MgZn2C3N6 (C2/m)

This crystal was built from MgCN2 (R-3m) by replacing 66.7% of the Mg by Zn in an ordered pattern.

Method
Our DFT code relaxed the cell in r2SCAN, with our DFT code's soft PAW datasets, plane waves to 500 eV, Gaussian smearing of 0.02 eV. That geometry also served for the hybrid HSE06 (our DFT code). A copy was also relaxed with PBEsol (our DFT code) and the machine-learned potential PET-MAD-S 1.6.

Computing times, on virtual CPUs of a shared AMD EPYC server
Method | k-points | One run
r2SCAN (our DFT code) | 6×6×6 | 58 s on 1 CPU
PBEsol (our DFT code) | 6×6×6 | 36 s on 1 CPU
r2SCAN (our DFT code, second run) | 6×6×6 | 32 s on 1 CPU
DD-RSH-CAM (VASP) | 3×3×3 | not given
HSE06 (our DFT code) | 3×3×3 | 31 s on 1 CPU
PET-MAD-S 1.6 | n/a | under 1 s on 1 CPU
One run is the wall time to compute the 12-atom cell from scratch, at fixed geometry with those k-points, plus any analysis of its bands, orbitals and charges, which differs between methods. One run of DD-RSH-CAM (VASP) leaves out the run for its permittivity.

The formation energy's elemental references include diamond-cubic C.

Structure
Monoclinic, C2/m (No. 12), with a = 5.621 Å, b = 9.734 Å, c = 5.045 Å, β = 111.8°
C 2d (0, 1/2, 1/2), 4h (0, 0.168, 1/2)
N 8j (0.412, 0.333, 0.239), 4i (0.413, 0, 0.239)
Mg 2a (0, 0, 0)
Zn 4g (0, 0.333, 0)

Mg has 6 N at 2.18 to 2.19 Å; Zn has 6 N at 2.18 Å.

Properties
Property | r2SCAN | HSE06 | PBEsol | PET-MAD-S 1.6
Band gap (eV) | 2.89 | 3.78 | 2.34 | n/a
Formation energy (eV/atom) | −0.342 | n/a | −0.240 | −0.379
Volume per atom (Å³) | 10.68 | n/a | 10.60 | 10.66
Mean static permittivity | 13.5 | n/a | 14.2 | n/a
Bulk modulus (GPa) | n/a | n/a | 115 | 112
Harmonic-mean electron mass (m_e) | 0.777 | n/a | 0.783 | n/a
Harmonic-mean hole mass (m_e) | 0.86 | n/a | 0.84 | n/a
Long-wavelength refractive index | 2.01 | n/a | 2.11 | n/a
Shear modulus (GPa) | n/a | n/a | 30 | 40

In r2SCAN the gap is indirect; the valence edge is mainly N p; the conduction edge is mainly C p and Zn s. The hybrid DD-RSH-CAM in the program VASP disagrees on the band gap, giving 5.14 eV.

Stability
At 0 K, r2SCAN finds no imaginary vibration at the zone centre.